Relaxed structures: Ba2Rh2Si3Ge3

A uniaxial stress strained Ba2Rh2Si3Ge3 along [001]. Positive strain is tensile. Indices refer to the conventional cell of the ordered crystal (C2). On the tetragonal axes of the simpler crystal in which Ge and Si aren't told apart, [001] is of the type <110>. The atoms and the rest of the lattice relaxed, so that the only stress is the imposed one.

Ba2Rh2Si3Ge3 (C2), -0.75% uniaxial strain along [001], relaxed in r2SCAN (our DFT code):
{"group": "C2", "cell": {"a": 6.265, "b": 10.405, "c": 6.218, "beta": 91.04}, "sites": [["Ba", "4c", 0.2495, 0.7497, 0.7476], ["Ge", "2b", 0, 0.004, 0.5], ["Ge", "4c", 0.2478, 0.6518, 0.2443], ["Rh", "4c", 0.2431, 0.4048, 0.7566], ["Si", "2a", 0, 0.0024, 0], ["Si", "2a", 0, 0.502, 0], ["Si", "2b", 0, 0.5019, 0.5]]}

Ba2Rh2Si3Ge3 (C2), -0.75% uniaxial strain along [001], relaxed in PBEsol (our DFT code):
{"group": "C2", "cell": {"a": 6.215, "b": 10.258, "c": 6.169, "beta": 90.84}, "sites": [["Ba", "4c", 0.2498, 0.7491, 0.7479], ["Ge", "2b", 0, 0.0037, 0.5], ["Ge", "4c", 0.2474, 0.6546, 0.2446], ["Rh", "4c", 0.2439, 0.4033, 0.7561], ["Si", "2a", 0, 0.0019, 0], ["Si", "2a", 0, 0.5018, 0], ["Si", "2b", 0, 0.5017, 0.5]]}

Ba2Rh2Si3Ge3 (C2), -0.75% uniaxial strain along [001], relaxed in BEEF-vdW (VASP):
{"group": "C2", "cell": {"a": 6.327, "b": 10.454, "c": 6.277, "beta": 90.98}, "sites": [["Ba", "4c", 0.2497, 0.2503, 0.2523], ["Ge", "2b", 0, 0.0039, 0.5], ["Ge", "4c", 0.2463, 0.6509, 0.2436], ["Rh", "4c", 0.2427, 0.4042, 0.7574], ["Si", "2a", 0, 0.0027, 0], ["Si", "2a", 0, 0.5028, 0], ["Si", "2b", 0, 0.5025, 0.5]]}

Ba2Rh2Si3Ge3 (C2), -0.75% uniaxial strain along [001], relaxed in HSE06 (our DFT code):
{"group": "C2", "cell": {"a": 6.223, "b": 10.383, "c": 6.181, "beta": 91.19}, "sites": [["Ba", "4c", 0.2496, 0.7489, 0.7481], ["Ge", "2b", 0, 0.0034, 0.5], ["Ge", "4c", 0.2477, 0.6535, 0.2448], ["Rh", "4c", 0.2434, 0.4047, 0.7564], ["Si", "2a", 0, 0.0021, 0], ["Si", "2a", 0, 0.5016, 0], ["Si", "2b", 0, 0.5016, 0.5]]}

Ba2Rh2Si3Ge3 (C2), -1.5% uniaxial strain along [001], relaxed in r2SCAN (our DFT code):
{"group": "C2", "cell": {"a": 6.275, "b": 10.436, "c": 6.171, "beta": 91.09}, "sites": [["Ba", "4c", 0.2496, 0.7496, 0.7475], ["Ge", "2b", 0, 0.004, 0.5], ["Ge", "4c", 0.2476, 0.6517, 0.2444], ["Rh", "4c", 0.2431, 0.4048, 0.7566], ["Si", "2a", 0, 0.0027, 0], ["Si", "2a", 0, 0.5021, 0], ["Si", "2b", 0, 0.5021, 0.5]]}

Ba2Rh2Si3Ge3 (C2), -1.5% uniaxial strain along [001], relaxed in PBEsol (our DFT code):
{"group": "C2", "cell": {"a": 6.226, "b": 10.284, "c": 6.122, "beta": 90.86}, "sites": [["Ba", "4c", 0.2499, 0.749, 0.7478], ["Ge", "2b", 0, 0.0038, 0.5], ["Ge", "4c", 0.2473, 0.6546, 0.2447], ["Rh", "4c", 0.2439, 0.4031, 0.7561], ["Si", "2a", 0, 0.0021, 0], ["Si", "2a", 0, 0.5019, 0], ["Si", "2b", 0, 0.5019, 0.5]]}

Ba2Rh2Si3Ge3 (C2), -1.5% uniaxial strain along [001], relaxed in BEEF-vdW (VASP):
{"group": "C2", "cell": {"a": 6.337, "b": 10.483, "c": 6.229, "beta": 91.01}, "sites": [["Ba", "4c", 0.2496, 0.2502, 0.2524], ["Ge", "2b", 0, 0.004, 0.5], ["Ge", "4c", 0.2462, 0.6509, 0.2436], ["Rh", "4c", 0.2427, 0.4041, 0.7574], ["Si", "2a", 0, 0.0029, 0], ["Si", "2a", 0, 0.503, 0], ["Si", "2b", 0, 0.5027, 0.5]]}

Ba2Rh2Si3Ge3 (C2), -1.5% uniaxial strain along [001], relaxed in HSE06 (our DFT code):
{"group": "C2", "cell": {"a": 6.232, "b": 10.417, "c": 6.134, "beta": 91.33}, "sites": [["Ba", "4c", 0.2497, 0.7487, 0.748], ["Ge", "2b", 0, 0.0033, 0.5], ["Ge", "4c", 0.2476, 0.6533, 0.2449], ["Rh", "4c", 0.2434, 0.4046, 0.7564], ["Si", "2a", 0, 0.0025, 0], ["Si", "2a", 0, 0.5017, 0], ["Si", "2b", 0, 0.5021, 0.5]]}

Ba2Rh2Si3Ge3 (C2), -2.25% uniaxial strain along [001], relaxed in r2SCAN (our DFT code):
{"group": "C2", "cell": {"a": 6.284, "b": 10.469, "c": 6.124, "beta": 91.14}, "sites": [["Ba", "4c", 0.2497, 0.7495, 0.7475], ["Ge", "2b", 0, 0.0039, 0.5], ["Ge", "4c", 0.2475, 0.6514, 0.2445], ["Rh", "4c", 0.2432, 0.4047, 0.7567], ["Si", "2a", 0, 0.0029, 0], ["Si", "2a", 0, 0.5023, 0], ["Si", "2b", 0, 0.5024, 0.5]]}

Ba2Rh2Si3Ge3 (C2), -2.25% uniaxial strain along [001], relaxed in PBEsol (our DFT code):
{"group": "C2", "cell": {"a": 6.236, "b": 10.313, "c": 6.075, "beta": 90.88}, "sites": [["Ba", "4c", 0.25, 0.7489, 0.7478], ["Ge", "2b", 0, 0.0038, 0.5], ["Ge", "4c", 0.2472, 0.6545, 0.2448], ["Rh", "4c", 0.2439, 0.4029, 0.7561], ["Si", "2a", 0, 0.0023, 0], ["Si", "2a", 0, 0.5021, 0], ["Si", "2b", 0, 0.5021, 0.5]]}

Ba2Rh2Si3Ge3 (C2), -2.25% uniaxial strain along [001], relaxed in BEEF-vdW (VASP):
{"group": "C2", "cell": {"a": 6.347, "b": 10.514, "c": 6.182, "beta": 91.05}, "sites": [["Ba", "4c", 0.2495, 0.2501, 0.2526], ["Ge", "2b", 0, 0.004, 0.5], ["Ge", "4c", 0.2461, 0.6508, 0.2437], ["Rh", "4c", 0.2427, 0.404, 0.7574], ["Si", "2a", 0, 0.0031, 0], ["Si", "2a", 0, 0.5031, 0], ["Si", "2b", 0, 0.503, 0.5]]}

Ba2Rh2Si3Ge3 (C2), -2.25% uniaxial strain along [001], relaxed in HSE06 (our DFT code):
{"group": "C2", "cell": {"a": 6.24, "b": 10.451, "c": 6.088, "beta": 91.48}, "sites": [["Ba", "4c", 0.2498, 0.7487, 0.748], ["Ge", "2b", 0, 0.0031, 0.5], ["Ge", "4c", 0.2474, 0.6531, 0.2451], ["Rh", "4c", 0.2434, 0.4045, 0.7565], ["Si", "2a", 0, 0.0029, 0], ["Si", "2a", 0, 0.5018, 0], ["Si", "2b", 0, 0.5025, 0.5]]}

Ba2Rh2Si3Ge3 (C2), -2.25% uniaxial strain along [001], other dimensions held, relaxed in r2SCAN (our DFT code):
{"group": "C2", "cell": {"a": 6.255, "b": 10.374, "c": 6.124, "beta": 90.98}, "sites": [["Ba", "4c", 0.2497, 0.7497, 0.7475], ["Ge", "2b", 0, 0.0041, 0.5], ["Ge", "4c", 0.2475, 0.6518, 0.2445], ["Rh", "4c", 0.2434, 0.4041, 0.7565], ["Si", "2a", 0, 0.0028, 0], ["Si", "2a", 0, 0.5024, 0], ["Si", "2b", 0, 0.5024, 0.5]]}

Ba2Rh2Si3Ge3 (C2), -2.25% uniaxial strain along [001], other dimensions held, relaxed in PBEsol (our DFT code):
{"group": "C2", "cell": {"a": 6.204, "b": 10.232, "c": 6.075, "beta": 90.81}, "sites": [["Ba", "4c", 0.2499, 0.7491, 0.7478], ["Ge", "2b", 0, 0.004, 0.5], ["Ge", "4c", 0.2472, 0.6544, 0.2447], ["Rh", "4c", 0.2441, 0.4025, 0.756], ["Si", "2a", 0, 0.0024, 0], ["Si", "2a", 0, 0.5022, 0], ["Si", "2b", 0, 0.5022, 0.5]]}

Ba2Rh2Si3Ge3 (C2), -2.25% uniaxial strain along [001], other dimensions held, relaxed in BEEF-vdW (VASP):
{"group": "C2", "cell": {"a": 6.316, "b": 10.426, "c": 6.182, "beta": 90.93}, "sites": [["Ba", "4c", 0.2497, 0.2503, 0.2525], ["Ge", "2b", 0, 0.0041, 0.5], ["Ge", "4c", 0.2462, 0.651, 0.2437], ["Rh", "4c", 0.2429, 0.4035, 0.7572], ["Si", "2a", 0, 0.0031, 0], ["Si", "2a", 0, 0.5032, 0], ["Si", "2b", 0, 0.503, 0.5]]}

Ba2Rh2Si3Ge3 (C2), -2.25% uniaxial strain along [001], other dimensions held, relaxed in HSE06 (our DFT code):
{"group": "C2", "cell": {"a": 6.215, "b": 10.351, "c": 6.088, "beta": 91.08}, "sites": [["Ba", "4c", 0.2498, 0.7489, 0.748], ["Ge", "2b", 0, 0.0036, 0.5], ["Ge", "4c", 0.2475, 0.6534, 0.245], ["Rh", "4c", 0.2436, 0.404, 0.7563], ["Si", "2a", 0, 0.0026, 0], ["Si", "2a", 0, 0.502, 0], ["Si", "2b", 0, 0.5022, 0.5]]}
